Relaxed structures: In3Al2AsSb4

In In3Al2AsSb4, one As atom in 5 was replaced by P, S or Se. All runs used one cell of 50 atoms, in which the atoms and the lattice relaxed.

In3Al2AsSb4 (I-4m2), relaxed in r2SCAN (our DFT code):
{"group": "I-4m2", "cell": {"a": 4.451, "c": 31.556}, "sites": [["Al", "4e", 0, 0, 0.2093], ["As", "2c", 0, 0.5, 0.25], ["In", "2a", 0, 0, 0], ["In", "4e", 0, 0, 0.3921], ["Sb", "4f", 0, 0.5, 0.054], ["Sb", "4f", 0, 0.5, 0.6621]]}

In3Al2AsSb4 (I-4m2), relaxed in LDA (CP2K):
{"group": "I-4m2", "cell": {"a": 4.399, "c": 31.112}, "sites": [["Al", "4e", 0, 0, 0.209], ["As", "2c", 0, 0.5, 0.25], ["In", "2a", 0, 0, 0], ["In", "4e", 0, 0, 0.3923], ["Sb", "4f", 0, 0.5, 0.0539], ["Sb", "4f", 0, 0.5, 0.6618]]}

P substituting for As in In3Al2AsSb4 (I-4m2), 1 in 5, relaxed in r2SCAN (our DFT code):
{"group": "I-4", "cell": {"a": 9.937, "c": 31.518}, "sites": [["Al", "4e", 0, 0, 0.2094], ["Al", "8g", 0.0972, 0.6942, 0.7104], ["Al", "8g", 0.0994, 0.7006, 0.2906], ["As", "8g", 0.1022, 0.1993, 0.2501], ["In", "2a", 0, 0, 0], ["In", "4e", 0, 0, 0.3914], ["In", "8g", 0.0999, 0.6999, 0.5], ["In", "8g", 0.1003, 0.7006, 0.8921], ["In", "8g", 0.1012, 0.7, 0.1083], ["P", "2d", 0, 0.5, 0.75], ["Sb", "4f", 0, 0.5, 0.1624], ["Sb", "4f", 0, 0.5, 0.5541], ["Sb", "8g", 0.099, 0.2003, 0.0541], ["Sb", "8g", 0.0994, 0.2011, 0.8374], ["Sb", "8g", 0.0996, 0.2013, 0.6626], ["Sb", "8g", 0.0997, 0.1995, 0.4458]]}

P substituting for As in In3Al2AsSb4 (I-4m2), 1 in 5, relaxed in PBEsol (our DFT code):
{"group": "I-4", "cell": {"a": 9.903, "c": 31.326}, "sites": [["Al", "4e", 0, 0, 0.2096], ["Al", "8g", 0.0971, 0.694, 0.7106], ["Al", "8g", 0.0993, 0.7007, 0.2904], ["As", "8g", 0.1024, 0.1992, 0.2501], ["In", "2a", 0, 0, 0], ["In", "4e", 0, 0, 0.3913], ["In", "8g", 0.0999, 0.6999, 0.5], ["In", "8g", 0.1003, 0.7007, 0.892], ["In", "8g", 0.1012, 0.7, 0.1084], ["P", "2d", 0, 0.5, 0.75], ["Sb", "4f", 0, 0.5, 0.1624], ["Sb", "4f", 0, 0.5, 0.5541], ["Sb", "8g", 0.0989, 0.2004, 0.0541], ["Sb", "8g", 0.0995, 0.2012, 0.8374], ["Sb", "8g", 0.0996, 0.2014, 0.6626], ["Sb", "8g", 0.0996, 0.1994, 0.4458]]}

P substituting for As in In3Al2AsSb4 (I-4m2), 1 in 5, relaxed in LDA (CP2K):
{"group": "I-4", "cell": {"a": 9.822, "c": 31.065}, "sites": [["Al", "4e", 0, 0, 0.2091], ["Al", "8g", 0.0972, 0.6942, 0.7102], ["Al", "8g", 0.0993, 0.7006, 0.2908], ["As", "8g", 0.1023, 0.1993, 0.2501], ["In", "2a", 0, 0, 0], ["In", "4e", 0, 0, 0.3916], ["In", "8g", 0.0999, 0.6999, 0.5], ["In", "8g", 0.1003, 0.7007, 0.8923], ["In", "8g", 0.1012, 0.7, 0.1082], ["P", "2d", 0, 0.5, 0.75], ["Sb", "4f", 0, 0.5, 0.1621], ["Sb", "4f", 0, 0.5, 0.554], ["Sb", "8g", 0.0989, 0.2004, 0.054], ["Sb", "8g", 0.0994, 0.2012, 0.8377], ["Sb", "8g", 0.0996, 0.2013, 0.6624], ["Sb", "8g", 0.0997, 0.1994, 0.4459]]}

S substituting for As in In3Al2AsSb4 (I-4m2), 1 in 5, relaxed in r2SCAN (our DFT code):
{"group": "I-4", "cell": {"a": 9.988, "c": 31.378}, "sites": [["Al", "4e", 0, 0, 0.2099], ["Al", "8g", 0.0999, 0.6994, 0.2903], ["Al", "8g", 0.1013, 0.7024, 0.7104], ["As", "8g", 0.0995, 0.2002, 0.2496], ["In", "2a", 0, 0, 0], ["In", "4e", 0, 0, 0.3905], ["In", "8g", 0.0996, 0.6991, 0.8922], ["In", "8g", 0.1004, 0.7007, 0.4995], ["In", "8g", 0.1019, 0.7002, 0.1087], ["S", "2d", 0, 0.5, 0.75], ["Sb", "4f", 0, 0.5, 0.1626], ["Sb", "4f", 0, 0.5, 0.5535], ["Sb", "8g", 0.0982, 0.2018, 0.8368], ["Sb", "8g", 0.0989, 0.1997, 0.0546], ["Sb", "8g", 0.0998, 0.1987, 0.4455], ["Sb", "8g", 0.1004, 0.2026, 0.6634]]}

S substituting for As in In3Al2AsSb4 (I-4m2), 1 in 5, relaxed in PBEsol (our DFT code):
{"group": "I-4", "cell": {"a": 9.958, "c": 31.126}, "sites": [["Al", "4e", 0, 0, 0.2101], ["Al", "8g", 0.0997, 0.6994, 0.2901], ["Al", "8g", 0.1008, 0.7013, 0.7108], ["As", "8g", 0.0997, 0.2002, 0.2496], ["In", "2a", 0, 0, 0], ["In", "4e", 0, 0, 0.3902], ["In", "8g", 0.0996, 0.6991, 0.8923], ["In", "8g", 0.1004, 0.7008, 0.4995], ["In", "8g", 0.1023, 0.7002, 0.1088], ["S", "2d", 0, 0.5, 0.75], ["Sb", "4f", 0, 0.5, 0.1626], ["Sb", "4f", 0, 0.5, 0.5534], ["Sb", "8g", 0.098, 0.202, 0.8367], ["Sb", "8g", 0.0985, 0.1998, 0.0546], ["Sb", "8g", 0.0998, 0.1984, 0.4454], ["Sb", "8g", 0.1005, 0.203, 0.6635]]}

S substituting for As in In3Al2AsSb4 (I-4m2), 1 in 5, relaxed in LDA (CP2K):
{"group": "I-4", "cell": {"a": 9.873, "c": 30.898}, "sites": [["Al", "4e", 0, 0, 0.2097], ["Al", "8g", 0.0998, 0.6993, 0.2904], ["Al", "8g", 0.1009, 0.7016, 0.7104], ["As", "8g", 0.0995, 0.2003, 0.2496], ["In", "2a", 0, 0, 0], ["In", "4e", 0, 0, 0.3905], ["In", "8g", 0.0996, 0.6991, 0.8924], ["In", "8g", 0.1004, 0.7007, 0.4995], ["In", "8g", 0.1022, 0.7002, 0.1086], ["S", "2d", 0, 0.5, 0.75], ["Sb", "4f", 0, 0.5, 0.1623], ["Sb", "4f", 0, 0.5, 0.5533], ["Sb", "8g", 0.098, 0.2019, 0.837], ["Sb", "8g", 0.0986, 0.1997, 0.0545], ["Sb", "8g", 0.0998, 0.1985, 0.4455], ["Sb", "8g", 0.1006, 0.2029, 0.6632]]}

Se substituting for As in In3Al2AsSb4 (I-4m2), 1 in 5, relaxed in r2SCAN (our DFT code):
{"group": "I-4", "cell": {"a": 10.005, "c": 31.457}, "sites": [["Al", "4e", 0, 0, 0.2098], ["Al", "8g", 0.1004, 0.6989, 0.2905], ["Al", "8g", 0.1048, 0.7096, 0.7086], ["As", "8g", 0.0972, 0.2011, 0.2495], ["In", "2a", 0, 0, 0], ["In", "4e", 0, 0, 0.3915], ["In", "8g", 0.0993, 0.6985, 0.8923], ["In", "8g", 0.1004, 0.7, 0.1082], ["In", "8g", 0.1005, 0.7007, 0.4996], ["Sb", "4f", 0, 0.5, 0.1623], ["Sb", "4f", 0, 0.5, 0.5534], ["Sb", "8g", 0.0989, 0.2002, 0.8374], ["Sb", "8g", 0.1, 0.1994, 0.0544], ["Sb", "8g", 0.1002, 0.1995, 0.4457], ["Sb", "8g", 0.1008, 0.2009, 0.6627], ["Se", "2d", 0, 0.5, 0.75]]}

Se substituting for As in In3Al2AsSb4 (I-4m2), 1 in 5, relaxed in PBEsol (our DFT code):
{"group": "I-4", "cell": {"a": 9.973, "c": 31.222}, "sites": [["Al", "4e", 0, 0, 0.2099], ["Al", "8g", 0.1003, 0.6988, 0.2903], ["Al", "8g", 0.1044, 0.7088, 0.7089], ["As", "8g", 0.0972, 0.2011, 0.2495], ["In", "2a", 0, 0, 0], ["In", "4e", 0, 0, 0.3913], ["In", "8g", 0.0993, 0.6985, 0.8924], ["In", "8g", 0.1005, 0.7008, 0.4995], ["In", "8g", 0.1007, 0.7, 0.1082], ["Sb", "4f", 0, 0.5, 0.1622], ["Sb", "4f", 0, 0.5, 0.5533], ["Sb", "8g", 0.0987, 0.2003, 0.8375], ["Sb", "8g", 0.0997, 0.1994, 0.0544], ["Sb", "8g", 0.1001, 0.1992, 0.4457], ["Sb", "8g", 0.1011, 0.2012, 0.6627], ["Se", "2d", 0, 0.5, 0.75]]}

Se substituting for As in In3Al2AsSb4 (I-4m2), 1 in 5, relaxed in LDA (CP2K):
{"group": "I-4", "cell": {"a": 9.888, "c": 30.99}, "sites": [["Al", "4f", 0, 0.5, 0.0404], ["Al", "8g", 0.1003, 0.1988, 0.5407], ["Al", "8g", 0.1044, 0.2088, 0.9585], ["As", "8g", 0.0972, 0.7011, 0.4995], ["In", "2c", 0, 0.5, 0.25], ["In", "4f", 0, 0.5, 0.6416], ["In", "8g", 0.0993, 0.1985, 0.1425], ["In", "8g", 0.1005, 0.2008, 0.7495], ["In", "8g", 0.1006, 0.2, 0.358], ["Sb", "4e", 0, 0, 0.1968], ["Sb", "4e", 0, 0, 0.412], ["Sb", "8g", 0.0987, 0.7003, 0.0877], ["Sb", "8g", 0.0998, 0.6994, 0.3043], ["Sb", "8g", 0.1002, 0.6993, 0.6958], ["Sb", "8g", 0.1011, 0.7011, 0.9124], ["Se", "2a", 0, 0, 0]]}
